Relaxed structures: Nb2CP

In Nb2CP, every Nb atom was replaced by V or Ta. Each began in the structure of Nb2CP, and the atoms and the lattice relaxed within its symmetry.

Nb2CP (P63/mmc), relaxed in LDA (GPAW):
{"group": "P6_3/mmc", "cell": {"a": 3.243, "c": 11.465}, "sites": [["C", "2a", 0, 0, 0], ["Nb", "4f", "1/3", "2/3", 0.0994], ["P", "2d", "1/3", "2/3", 0.75]]}

Nb2CP (P63/mmc), relaxed in LAK (VASP):
{"group": "P6_3/mmc", "cell": {"a": 3.333, "c": 11.613}, "sites": [["C", "2a", 0, 0, 0], ["Nb", "4f", "1/3", "2/3", 0.0995], ["P", "2d", "1/3", "2/3", 0.75]]}

V2CP (P63/mmc), relaxed in r2SCAN (VASP):
{"group": "P6_3/mmc", "cell": {"a": 3.07, "c": 10.818}, "sites": [["C", "2a", 0, 0, 0], ["P", "2d", "1/3", "2/3", 0.75], ["V", "4f", "1/3", "2/3", 0.0986]]}

V2CP (P63/mmc), relaxed in LDA (GPAW):
{"group": "P6_3/mmc", "cell": {"a": 3.017, "c": 10.755}, "sites": [["C", "2a", 0, 0, 0], ["P", "2d", "1/3", "2/3", 0.75], ["V", "4f", "1/3", "2/3", 0.0979]]}

V2CP (P63/mmc), relaxed in LAK (VASP):
{"group": "P6_3/mmc", "cell": {"a": 3.09, "c": 10.875}, "sites": [["C", "2a", 0, 0, 0], ["P", "2d", "1/3", "2/3", 0.75], ["V", "4f", "1/3", "2/3", 0.0992]]}

Ta2CP (P63/mmc), relaxed in PBEsol (Quantum ESPRESSO):
{"group": "P6_3/mmc", "cell": {"a": 3.262, "c": 11.482}, "sites": [["C", "2a", 0, 0, 0], ["P", "2d", "1/3", "2/3", 0.75], ["Ta", "4f", "1/3", "2/3", 0.0994]]}

Ta2CP (P63/mmc), relaxed in LDA (GPAW):
{"group": "P6_3/mmc", "cell": {"a": 3.243, "c": 11.419}, "sites": [["C", "2a", 0, 0, 0], ["P", "2d", "1/3", "2/3", 0.75], ["Ta", "4f", "1/3", "2/3", 0.0993]]}

Ta2CP (P63/mmc), relaxed in LAK (VASP):
{"group": "P6_3/mmc", "cell": {"a": 3.324, "c": 11.528}, "sites": [["C", "2a", 0, 0, 0], ["P", "2d", "1/3", "2/3", 0.75], ["Ta", "4f", "1/3", "2/3", 0.0992]]}

V2CP (P63/mmc), held on the lattice of Nb2CP, relaxed in r2SCAN (VASP):
{"group": "P6_3/mmc", "cell": {"a": 3.305, "c": 11.54}, "sites": [["C", "2a", 0, 0, 0], ["P", "2d", "1/3", "2/3", 0.75], ["V", "4f", "1/3", "2/3", 0.0937]]}

V2CP (P63/mmc), held on the lattice of Nb2CP, relaxed in PBEsol (Quantum ESPRESSO):
{"group": "P6_3/mmc", "cell": {"a": 3.264, "c": 11.536}, "sites": [["C", "2a", 0, 0, 0], ["P", "2d", "1/3", "2/3", 0.75], ["V", "4f", "1/3", "2/3", 0.0928]]}

V2CP (P63/mmc), held on the lattice of Nb2CP, relaxed in LDA (GPAW):
{"group": "P6_3/mmc", "cell": {"a": 3.243, "c": 11.465}, "sites": [["C", "2a", 0, 0, 0], ["P", "2d", "1/3", "2/3", 0.75], ["V", "4f", "1/3", "2/3", 0.0927]]}

V2CP (P63/mmc), held on the lattice of Nb2CP, relaxed in LAK (VASP):
{"group": "P6_3/mmc", "cell": {"a": 3.332, "c": 11.617}, "sites": [["C", "2a", 0, 0, 0], ["P", "2d", "1/3", "2/3", 0.75], ["V", "4f", "1/3", "2/3", 0.0935]]}
